Relaxed structures: In2SeS

In In2SeS, every In atom was replaced by Al or Ga. Each began in the structure of In2SeS, and the atoms and the lattice relaxed within its symmetry.

In2SeS (P-6m2), relaxed in PBE+D3(BJ) (GPAW):
{"group": "P-6m2", "cell": {"a": 3.946, "c": 16.277}, "sites": [["In", "2g", 0, 0, 0.0853], ["In", "2i", "2/3", "1/3", 0.4143], ["S", "2g", 0, 0, 0.3442], ["Se", "2h", "1/3", "2/3", 0.1669]]}

Al2SeS (P-6m2), relaxed in PBE+D3(BJ) (GPAW) (doubtful):
{"group": "P-6m2", "cell": {"a": 3.64, "c": 15.993}, "sites": [["Al", "2g", 0, 0, 0.0802], ["Al", "2i", "2/3", "1/3", 0.4196], ["S", "2g", 0, 0, 0.3553], ["Se", "2h", "1/3", "2/3", 0.1564]]}
